Relaxed structures: FeCo3B4

In FeCo3B4, one Co atom in 12 (site 1 of 3) was replaced by Mn, Cu or Ga. All runs used one cell of 32 atoms, in which the atoms and the lattice relaxed.

Mn substituting for Co (site 1 of 3) in FeCo3B4 (Pm), 1 in 12, spin-polarized, relaxed in r2SCAN:
32
Lattice="-3.8853 0 5.2101 3.9777 0 5.2801 -3.9315 6.0045 -0.035" pbc="T T T"
Co -3.425 4.516 0.903
Co -1.453 3.032 1.663
B 0.413 0 2.434
B -3.443 3.005 2.388
B -0.492 1.515 2.79
B -4.424 4.489 2.755
Fe -2.428 1.523 3.547
Fe -2.437 4.519 3.52
Fe 1.494 1.485 3.555
Co -0.455 0 4.32
Co -4.378 2.997 4.274
Co -0.447 3.008 4.309
B -2.403 0 5.023
B 1.533 0 5.102
B -2.394 3.002 5.07
B 1.537 3.003 5.105
B -1.418 1.504 5.396
B -5.349 4.501 5.361
B -1.421 4.498 5.429
B 2.511 1.506 5.464
Co -3.379 1.488 6.148
Co -3.376 4.503 6.14
Co 0.555 1.501 6.175
Co 2.507 0 6.941
Co -1.407 2.972 6.908
Mn -1.438 0 6.972
B -3.397 2.999 7.633
B 0.569 0 7.683
B -4.301 4.495 8.02
B -0.369 1.509 8.055
Fe -2.382 4.481 8.792
Co -0.402 0 9.547

Mn substituting for Co (site 1 of 3) in FeCo3B4 (Pm), 1 in 12, spin-polarized, relaxed in PBEsol:
32
Lattice="-3.8958 0 5.1388 3.9251 0 5.1607 -3.9105 6.0418 -0.011" pbc="T T T"
Co -3.416 4.539 0.911
Co -1.453 3.048 1.655
B 0.437 0 2.39
B -3.422 3.026 2.379
B -0.502 1.519 2.746
B -4.413 4.523 2.735
Fe -2.44 1.531 3.494
Fe 1.464 1.49 3.483
Fe -2.446 4.551 3.472
Co -0.484 0 4.234
Co -4.385 3.016 4.216
Co -0.475 3.025 4.227
B -2.423 0 4.948
B 1.483 0 4.996
B -2.423 3.018 4.979
B 1.488 3.024 4.99
B -1.448 1.511 5.301
B 2.461 1.515 5.339
B -5.359 4.53 5.29
B -1.45 4.527 5.328
Co -3.402 1.503 6.061
Co 0.517 1.517 6.062
Co -3.394 4.525 6.051
Mn -1.452 0 6.838
Co 2.457 0 6.813
Co -1.438 2.994 6.804
B -3.407 3.016 7.529
B 0.524 0 7.551
B -0.427 1.516 7.917
B -4.337 4.526 7.906
Fe -2.425 4.511 8.644
Co -0.467 0 9.373

Cu substituting for Co (site 1 of 3) in FeCo3B4 (Pm), 1 in 12, spin-polarized, relaxed in r2SCAN:
32
Lattice="-3.8678 0 5.2103 3.9791 0 5.2949 -3.9234 6.003 -0.0423" pbc="T T T"
Co -3.408 4.521 0.883
Co -1.45 3.017 1.659
B -3.429 3.013 2.376
B 0.413 0 2.457
B -4.387 4.489 2.743
B -0.464 1.514 2.785
Fe -2.42 1.529 3.537
Fe -2.426 4.509 3.548
Fe 1.497 1.494 3.59
Co -0.456 0 4.336
Co -4.361 3 4.277
Co -0.438 3.003 4.32
B -2.401 0 5.012
B 1.548 0 5.104
B -2.387 3.011 5.076
B 1.536 2.992 5.118
B -5.329 4.483 5.342
B -1.405 1.52 5.384
B -1.399 4.508 5.431
B 2.525 1.495 5.473
Co -3.352 1.482 6.136
Co 0.546 1.467 6.193
Co -3.377 4.536 6.151
Co -1.395 2.986 6.912
Cu -1.431 0 6.964
Co 2.519 0 6.961
B -3.374 2.99 7.629
B 0.604 0 7.719
B -4.293 4.477 8.04
B -0.369 1.526 8.083
Fe -2.364 4.474 8.789
Co -0.372 0 9.549

Cu substituting for Co (site 1 of 3) in FeCo3B4 (Pm), 1 in 12, spin-polarized, relaxed in PBEsol:
32
Lattice="-3.8848 0 5.1182 3.9261 0 5.149 -3.9054 6.0652 -0.0154" pbc="T T T"
Co -3.391 4.574 0.889
Co -1.445 3.049 1.644
B 0.423 0 2.411
B -3.409 3.049 2.357
B -0.487 1.529 2.729
B -4.392 4.536 2.713
Fe 1.459 1.501 3.497
Fe -2.44 1.566 3.469
Fe -2.446 4.564 3.482
Co -0.498 0 4.237
Co -4.38 3.031 4.2
Co -0.475 3.034 4.216
B -2.438 0 4.879
B 1.495 0 4.972
B -2.423 3.045 4.969
B 1.483 3.021 4.985
B -5.349 4.526 5.239
B -1.444 1.54 5.254
B 2.474 1.509 5.325
B -1.432 4.557 5.309
Co -3.37 1.491 6.022
Co 0.511 1.481 6.048
Co -3.394 4.584 6.033
Cu -1.455 0 6.815
Co 2.469 0 6.809
Co -1.424 3.016 6.777
B -3.388 3.016 7.49
B 0.584 0 7.583
B -0.426 1.547 7.908
B -4.332 4.518 7.892
Fe -2.42 4.5 8.603
Co -0.446 0 9.336

Ga substituting for Co (site 1 of 3) in FeCo3B4 (Pm), 1 in 12, spin-polarized, relaxed in r2SCAN:
32
Lattice="-3.8565 0 5.2528 3.9864 0 5.3517 -3.9215 6.0101 -0.0494" pbc="T T T"
Co -3.391 4.543 0.901
Co -1.449 3.019 1.662
B -3.415 3.026 2.394
B 0.347 0 2.509
B -0.472 1.529 2.814
B -4.394 4.482 2.765
Fe 1.511 1.471 3.613
Fe -2.402 1.555 3.576
Fe -2.41 4.539 3.563
Co -4.337 2.999 4.309
Co -0.456 0 4.378
Co -0.415 3.011 4.359
B -2.407 0 4.992
B -2.382 3.025 5.117
B 1.551 0 5.152
B 1.54 2.985 5.166
B -5.32 4.465 5.333
B -1.398 1.545 5.383
B 2.526 1.496 5.529
B -1.396 4.514 5.479
Co -3.326 1.467 6.203
Co -3.388 4.554 6.214
Co 0.533 1.456 6.263
Ga -1.44 0 7.036
Co 2.512 0 7.017
Co -1.384 2.991 6.964
B -3.35 2.984 7.696
B 0.67 0 7.841
B -4.233 4.463 8.139
B -0.312 1.547 8.189
Fe -2.337 4.455 8.878
Co -0.353 0 9.645

Ga substituting for Co (site 1 of 3) in FeCo3B4 (Pm), 1 in 12, spin-polarized, relaxed in PBEsol:
32
Lattice="-3.8715 0 5.1326 3.9341 0 5.1794 -3.9028 6.1031 -0.0234" pbc="T T T"
Co -3.367 4.617 0.894
Co -1.441 3.053 1.636
B -3.388 3.075 2.369
B 0.366 0 2.461
B -0.481 1.548 2.74
B -4.384 4.555 2.717
Fe 1.472 1.498 3.502
Fe -2.422 1.573 3.481
Fe -2.431 4.605 3.479
Co -4.359 3.049 4.213
Co -0.456 3.054 4.236
Co -0.49 0 4.267
B -2.444 0 4.827
B 1.497 0 4.987
B 1.487 3.03 4.999
B -2.415 3.073 4.976
B -1.432 1.576 5.231
B -5.335 4.527 5.208
B 2.472 1.516 5.338
B -1.43 4.587 5.315
Co -3.336 1.486 6.05
Co 0.491 1.467 6.091
Co -3.412 4.636 6.068
Co 2.478 0 6.819
Co -1.41 3.05 6.792
Ga -1.473 0 6.875
B -3.357 3.028 7.526
B 0.661 0 7.663
B -0.381 1.59 7.979
B -4.283 4.513 7.956
Fe -2.391 4.53 8.638
Co -0.434 0 9.379
